Relaxed structures: C4H5N3O2

Hydrostatic pressure was applied to C4H5N3O2. The atoms and the lattice relaxed at each pressure.

C4H5N3O2 (P1), relaxed in r2SCAN+D3(BJ) (our DFT code):
14
Lattice="3.9178 0.0019 -0.0086 1.2428 5.5138 -0.0383 0.7261 -0.1249 6.0156" pbc="T T T"
H 1.216 1.911 0.489
H 2.736 2.743 0.843
H 2.468 5.128 1.065
C 1.846 2.3 1.282
H 1.298 3.045 1.855
C 3.097 5.402 1.898
N 2.219 1.19 2.147
N 3.571 4.601 2.821
C 2.971 1.234 3.274
C 4.268 5.427 3.646
H 3.387 2.149 3.666
N 4.962 4.92 4.768
O 4.894 3.717 5.015
O 4.367 0.21 5.49

C4H5N3O2 (P1), relaxed in rVV10 (VASP):
14
Lattice="3.8881 -0.0021 0.0124 1.2276 5.4781 -0.036 0.7529 -0.1298 5.9852" pbc="T T T"
H 1.194 1.912 0.476
H 2.725 2.75 0.82
H 2.443 5.085 1.051
C 1.831 2.307 1.271
H 1.278 3.059 1.844
C 3.075 5.358 1.89
N 2.208 1.193 2.148
N 3.555 4.545 2.815
C 2.963 1.232 3.285
H 3.379 2.15 3.688
C 4.252 5.376 3.654
N 4.953 4.854 4.771
O 4.879 3.625 5.014
O 4.396 0.181 5.51

C4H5N3O2 (P1), relaxed in PBEsol+D3(BJ) (our DFT code):
14
Lattice="3.9061 -0.0004 -0.0258 1.236 5.4614 -0.0353 0.6975 -0.1148 6.0289" pbc="T T T"
H 1.194 1.908 0.483
H 2.715 2.765 0.851
H 2.432 5.084 1.049
C 1.823 2.299 1.291
H 1.253 3.043 1.869
C 3.074 5.353 1.891
N 2.206 1.192 2.145
N 3.555 4.544 2.811
C 2.964 1.231 3.271
C 4.254 5.365 3.641
H 3.384 2.157 3.668
N 4.932 4.844 4.768
O 4.833 3.64 5.012
O 4.356 0.174 5.494

C4H5N3O2 (P1), at 2 GPa, relaxed in rVV10 (VASP) (doubtful: it relaxed to a cell whose proportions differ from the given one's by over 8%):
14
Lattice="3.7477 -0.012 0.0679 1.1703 5.3577 -0.0437 0.8115 -0.156 5.8588" pbc="T T T"
H 1.161 1.854 0.438
H 2.677 2.705 0.793
H 2.337 4.942 1.018
C 1.781 2.264 1.236
H 1.212 3.015 1.792
C 2.968 5.211 1.857
N 2.151 1.165 2.129
N 3.443 4.398 2.781
C 2.893 1.206 3.272
C 4.13 5.228 3.626
H 3.305 2.123 3.68
N 4.84 4.698 4.722
O 4.79 3.463 4.941
O 4.333 0.141 5.48

C4H5N3O2 (P1), at 2 GPa, relaxed in PBEsol+D3(BJ) (our DFT code):
14
Lattice="3.5623 0.0076 0.0114 1.1407 5.3234 -0.033 0.6793 -0.1171 6.0865" pbc="T T T"
H 1.11 1.845 0.457
H 2.606 2.713 0.86
H 2.255 4.915 1.033
C 1.701 2.257 1.281
H 1.112 3.009 1.826
C 2.848 5.192 1.905
N 2.048 1.172 2.172
N 3.265 4.396 2.864
C 2.718 1.23 3.35
C 3.897 5.229 3.732
H 3.102 2.162 3.77
N 4.513 4.714 4.886
O 4.412 3.507 5.123
O 3.993 0.182 5.645

C4H5N3O2 (P1), at 4 GPa, relaxed in r2SCAN+D3(BJ) (our DFT code):
14
Lattice="3.4759 0.0036 0.0346 1.1085 5.2829 -0.036 0.6933 -0.1282 6.0458" pbc="T T T"
H 1.097 1.814 0.444
H 2.571 2.675 0.848
H 2.215 4.855 1.03
C 1.671 2.234 1.257
H 1.088 2.979 1.786
C 2.784 5.135 1.899
N 2.007 1.156 2.166
N 3.181 4.347 2.864
C 2.649 1.221 3.355
C 3.796 5.186 3.734
H 3.021 2.14 3.777
N 4.422 4.681 4.878
O 4.365 3.473 5.107
O 3.912 0.199 5.643

C4H5N3O2 (P1), at 4 GPa, relaxed in rVV10 (VASP) (doubtful: it relaxed to a cell whose proportions differ from the given one's by over 8%):
14
Lattice="3.632 -0.0167 0.09 1.127 5.2821 -0.0471 0.8238 -0.1674 5.8192" pbc="T T T"
H 1.131 1.817 0.417
H 2.634 2.677 0.783
H 2.255 4.853 0.999
C 1.735 2.237 1.219
H 1.155 2.987 1.761
C 2.878 5.12 1.843
N 2.096 1.149 2.125
N 3.34 4.308 2.771
C 2.816 1.193 3.28
C 4.01 5.14 3.625
H 3.222 2.109 3.695
N 4.714 4.607 4.717
O 4.68 3.368 4.921
O 4.238 0.123 5.491

C4H5N3O2 (P1), at 4 GPa, relaxed in PBEsol+D3(BJ) (our DFT code):
14
Lattice="3.4472 -0.0012 0.0464 1.092 5.24 -0.037 0.7086 -0.134 6.0101" pbc="T T T"
H 1.075 1.801 0.434
H 2.559 2.681 0.839
H 2.163 4.815 1.011
C 1.655 2.225 1.258
H 1.057 2.976 1.793
C 2.755 5.089 1.883
N 1.998 1.152 2.159
N 3.163 4.294 2.845
C 2.65 1.212 3.346
C 3.783 5.127 3.718
H 3.03 2.143 3.771
N 4.403 4.607 4.86
O 4.324 3.395 5.08
O 3.919 0.156 5.635

C4H5N3O2 (P1), at 6 GPa, relaxed in r2SCAN+D3(BJ) (our DFT code):
14
Lattice="3.3954 -0.0021 0.0538 1.0743 5.2185 -0.0376 0.7035 -0.1365 5.9977" pbc="T T T"
H 1.071 1.784 0.428
H 2.533 2.655 0.835
H 2.151 4.781 1.014
C 1.636 2.212 1.242
H 1.045 2.954 1.764
C 2.717 5.059 1.883
N 1.969 1.142 2.157
N 3.106 4.271 2.85
C 2.597 1.209 3.352
C 3.71 5.11 3.725
H 2.964 2.125 3.779
N 4.336 4.602 4.861
O 4.295 3.391 5.078
O 3.85 0.183 5.636

C4H5N3O2 (P1), at 6 GPa, relaxed in rVV10 (VASP):
14
Lattice="3.4634 -0.0057 0.0785 1.0901 5.2238 -0.0473 0.7627 -0.1584 5.9201" pbc="T T T"
H 1.094 1.792 0.409
H 2.576 2.661 0.805
H 2.174 4.789 0.996
C 1.671 2.223 1.223
H 1.078 2.974 1.746
C 2.765 5.06 1.859
N 2.007 1.148 2.148
N 3.18 4.257 2.814
C 2.668 1.202 3.337
C 3.809 5.094 3.691
H 3.053 2.118 3.767
N 4.47 4.566 4.805
O 4.435 3.327 5.008
O 4.003 0.142 5.601

C4H5N3O2 (P1), at 6 GPa, relaxed in PBEsol+D3(BJ) (our DFT code):
14
Lattice="3.3651 -0.0069 0.0687 1.0571 5.1787 -0.0393 0.7244 -0.1444 5.9578" pbc="T T T"
H 1.053 1.77 0.416
H 2.524 2.659 0.826
H 2.097 4.743 0.995
C 1.621 2.202 1.242
H 1.016 2.951 1.769
C 2.688 5.015 1.868
N 1.961 1.138 2.15
N 3.087 4.22 2.832
C 2.598 1.2 3.343
C 3.697 5.054 3.709
H 2.974 2.129 3.774
N 4.319 4.531 4.842
O 4.258 3.316 5.05
O 3.86 0.14 5.628
